Relaxed structures: NiSi2

In strained NiSi2, one Ni atom in 8 was replaced by Al, Mn or Co. All runs used one cell of 24 atoms, in which the atoms and the lattice normal to the strained plane relaxed.

NiSi2 (I4/mmm), under -0.75% of biaxial strain in the (001) plane, relaxed in PBEsol (VASP):
{"group": "I4/mmm", "cell": {"a": 3.783, "c": 5.447}, "sites": [["Ni", "2a", 0, 0, 0], ["Si", "4d", 0, 0.5, 0.25]]}

NiSi2 (I4/mmm), under -0.75% of biaxial strain in the (001) plane, relaxed in TPSS (VASP):
{"group": "I4/mmm", "cell": {"a": 3.783, "c": 5.458}, "sites": [["Ni", "2a", 0, 0, 0], ["Si", "4d", 0, 0.5, 0.25]]}

NiSi2 (I4/mmm), under -0.75% of biaxial strain in the (001) plane, relaxed in LDA (CP2K):
{"group": "I4/mmm", "cell": {"a": 3.783, "c": 5.324}, "sites": [["Ni", "2a", 0, 0, 0], ["Si", "4d", 0, 0.5, 0.25]]}

Al substituting for Ni in NiSi2 (I4/mmm), under -0.75% of biaxial strain in the (001) plane, 1 in 8, relaxed in PBEsol (VASP):
{"group": "I4/mmm", "cell": {"a": 7.567, "c": 11.261}, "sites": [["Al", "2a", 0, 0, 0], ["Ni", "2b", 0, 0, 0.5], ["Ni", "4c", 0, 0.5, 0], ["Ni", "8f", 0.25, 0.25, 0.25], ["Si", "16n", 0, 0.2491, 0.3754], ["Si", "16n", 0, 0.2597, 0.1313]]}

Al substituting for Ni in NiSi2 (I4/mmm), under -0.75% of biaxial strain in the (001) plane, 1 in 8, relaxed in TPSS (VASP):
{"group": "I4/mmm", "cell": {"a": 7.567, "c": 11.296}, "sites": [["Al", "2a", 0, 0, 0], ["Ni", "2b", 0, 0, 0.5], ["Ni", "4c", 0, 0.5, 0], ["Ni", "8f", 0.25, 0.25, 0.25], ["Si", "16n", 0, 0.2491, 0.3753], ["Si", "16n", 0, 0.2596, 0.1314]]}

Al substituting for Ni in NiSi2 (I4/mmm), under -0.75% of biaxial strain in the (001) plane, 1 in 8, relaxed in LDA (CP2K):
{"group": "I4/mmm", "cell": {"a": 7.567, "c": 11.002}, "sites": [["Al", "2a", 0, 0, 0], ["Ni", "2b", 0, 0, 0.5], ["Ni", "4c", 0, 0.5, 0], ["Ni", "8f", 0.25, 0.25, 0.25], ["Si", "16n", 0, 0.249, 0.3755], ["Si", "16n", 0, 0.2601, 0.1309]]}

Mn substituting for Ni in NiSi2 (I4/mmm), under -0.75% of biaxial strain in the (001) plane, 1 in 8, relaxed in PBEsol (VASP):
{"group": "I4/mmm", "cell": {"a": 7.567, "c": 10.799}, "sites": [["Mn", "2a", 0, 0, 0], ["Ni", "2b", 0, 0, 0.5], ["Ni", "4c", 0, 0.5, 0], ["Ni", "8f", 0.25, 0.25, 0.25], ["Si", "16n", 0, 0.2458, 0.1228], ["Si", "16n", 0, 0.2524, 0.3738]]}

Mn substituting for Ni in NiSi2 (I4/mmm), under -0.75% of biaxial strain in the (001) plane, 1 in 8, relaxed in TPSS (VASP):
{"group": "I4/mmm", "cell": {"a": 7.567, "c": 10.81}, "sites": [["Mn", "2a", 0, 0, 0], ["Ni", "2b", 0, 0, 0.5], ["Ni", "4c", 0, 0.5, 0], ["Ni", "8f", 0.25, 0.25, 0.25], ["Si", "16n", 0, 0.2458, 0.1227], ["Si", "16n", 0, 0.2524, 0.3738]]}

Mn substituting for Ni in NiSi2 (I4/mmm), under -0.75% of biaxial strain in the (001) plane, 1 in 8, relaxed in LDA (CP2K):
{"group": "I4/mmm", "cell": {"a": 7.567, "c": 10.577}, "sites": [["Mn", "2a", 0, 0, 0], ["Ni", "2b", 0, 0, 0.5], ["Ni", "4c", 0, 0.5, 0], ["Ni", "8f", 0.25, 0.25, 0.25], ["Si", "16n", 0, 0.2457, 0.123], ["Si", "16n", 0, 0.2524, 0.3738]]}

Co substituting for Ni in NiSi2 (I4/mmm), under -0.75% of biaxial strain in the (001) plane, 1 in 8, relaxed in PBEsol (VASP):
{"group": "I4/mmm", "cell": {"a": 7.567, "c": 10.81}, "sites": [["Co", "2a", 0, 0, 0], ["Ni", "2b", 0, 0, 0.5], ["Ni", "4c", 0, 0.5, 0], ["Ni", "8f", 0.25, 0.25, 0.25], ["Si", "16n", 0, 0.2472, 0.1235], ["Si", "16n", 0, 0.2511, 0.3745]]}

Co substituting for Ni in NiSi2 (I4/mmm), under -0.75% of biaxial strain in the (001) plane, 1 in 8, relaxed in TPSS (VASP):
{"group": "I4/mmm", "cell": {"a": 7.567, "c": 10.824}, "sites": [["Co", "2a", 0, 0, 0], ["Ni", "2b", 0, 0, 0.5], ["Ni", "4c", 0, 0.5, 0], ["Ni", "8f", 0.25, 0.25, 0.25], ["Si", "16n", 0, 0.2473, 0.1235], ["Si", "16n", 0, 0.2511, 0.3745]]}

Co substituting for Ni in NiSi2 (I4/mmm), under -0.75% of biaxial strain in the (001) plane, 1 in 8, relaxed in LDA (CP2K):
{"group": "I4/mmm", "cell": {"a": 7.567, "c": 10.56}, "sites": [["Co", "2a", 0, 0, 0], ["Ni", "2b", 0, 0, 0.5], ["Ni", "4c", 0, 0.5, 0], ["Ni", "8f", 0.25, 0.25, 0.25], ["Si", "16n", 0, 0.2472, 0.1237], ["Si", "16n", 0, 0.2512, 0.3744]]}
